Relaxed structures: HfWO5

In HfWO5, a fraction x of the Hf atoms was replaced by Sn. Every composition used one cell of 14 atoms with 2 of these sites, and the atoms and the lattice relaxed.

HfWO5 (Pmc21), relaxed in r2SCAN (VASP) (doubtful):
{"group": "Pmc2_1", "cell": {"a": 3.56, "b": 10.514, "c": 6.088}, "sites": [["Hf", "2b", 0.5, 0.1098, 0.7607], ["O", "2a", 0, 0.192, 0.7832], ["O", "2a", 0, 0.3691, 0.1882], ["O", "2b", 0.5, 0.026, 0.0469], ["O", "2b", 0.5, 0.2462, 0.4463], ["O", "2b", 0.5, 0.4957, 0.9856], ["W", "2b", 0.5, 0.3819, 0.2891]]}

HfWO5 (Pmc21), relaxed in PBEsol (GPAW):
{"group": "Pmc2_1", "cell": {"a": 3.539, "b": 10.991, "c": 6.061}, "sites": [["Hf", "2b", 0.5, 0.1099, 0.7509], ["O", "2a", 0, 0.1911, 0.7849], ["O", "2a", 0, 0.3756, 0.1941], ["O", "2b", 0.5, 0.0123, 0.0201], ["O", "2b", 0.5, 0.253, 0.4455], ["O", "2b", 0.5, 0.4968, 0.5053], ["W", "2b", 0.5, 0.3859, 0.2992]]}

SnWO5 (Pmc21), relaxed in r2SCAN (VASP) (doubtful):
{"group": "Pmc2_1", "cell": {"a": 3.76, "b": 7.674, "c": 6.39}, "sites": [["O", "2a", 0, 0.1371, 0.7498], ["O", "2a", 0, 0.3821, 0.2378], ["O", "2b", 0.5, 0.1535, 0.0721], ["O", "2b", 0.5, 0.17, 0.4421], ["O", "2b", 0.5, 0.4866, 0.9814], ["Sn", "2b", 0.5, 0.0708, 0.7607], ["W", "2b", 0.5, 0.3599, 0.2561]]}

SnWO5 (Pmc21), relaxed in PBEsol (GPAW):
{"group": "Pmc2_1", "cell": {"a": 3.745, "b": 7.664, "c": 6.383}, "sites": [["O", "2a", 0, 0.1401, 0.7478], ["O", "2a", 0, 0.3841, 0.2378], ["O", "2b", 0.5, 0.1541, 0.0721], ["O", "2b", 0.5, 0.1708, 0.4419], ["O", "2b", 0.5, 0.4867, 0.9822], ["Sn", "2b", 0.5, 0.0694, 0.7611], ["W", "2b", 0.5, 0.3609, 0.2571]]}

SnWO5 (Pmc21), relaxed in RPBE (VASP):
{"group": "Pmc2_1", "cell": {"a": 3.793, "b": 7.865, "c": 6.519}, "sites": [["O", "2a", 0, 0.1382, 0.7455], ["O", "2a", 0, 0.3809, 0.2333], ["O", "2b", 0.5, 0.1515, 0.0748], ["O", "2b", 0.5, 0.1758, 0.4433], ["O", "2b", 0.5, 0.4865, 0.976], ["Sn", "2b", 0.5, 0.0668, 0.7666], ["W", "2b", 0.5, 0.36, 0.2605]]}

SnWO5 (Pmc21), relaxed in LDA (SIESTA):
{"group": "Pmc2_1", "cell": {"a": 3.713, "b": 7.501, "c": 6.445}, "sites": [["O", "2a", 0, 0.1701, 0.7502], ["O", "2a", 0, 0.3906, 0.2377], ["O", "2b", 0.5, 0.1528, 0.076], ["O", "2b", 0.5, 0.1691, 0.4378], ["O", "2b", 0.5, 0.4842, 0.9827], ["Sn", "2b", 0.5, 0.0792, 0.7606], ["W", "2b", 0.5, 0.3641, 0.255]]}
